Relaxed structures: CdSnO3

The crystal structure of CdSnO3 was changed from Cm to R-3 or Pnma. The composition was held, and the atoms and the lattice relaxed within each structure's symmetry.

CdSnO3 (Cm), unstable to distortion according to a learned potential, relaxed in PBEsol (VASP):
{"group": "Cm", "cell": {"a": 14.061, "b": 3.22, "c": 5.544, "beta": 91.03}, "sites": [["Cd", "2a", 0.1882, 0.5, 0.2192], ["Cd", "2a", 0.4533, 0.5, 0.1599], ["O", "2a", 0.0415, 0.5, 0.4344], ["O", "2a", 0.1071, 0, 0.0118], ["O", "2a", 0.1954, 0, 0.5303], ["O", "2a", 0.3034, 0.5, 0.941], ["O", "2a", 0.366, 0.5, 0.4827], ["O", "2a", 0.4634, 0, 0.8467], ["Sn", "2a", 0.0571, 0, 0.6731], ["Sn", "2a", 0.3246, 0, 0.7009]]}
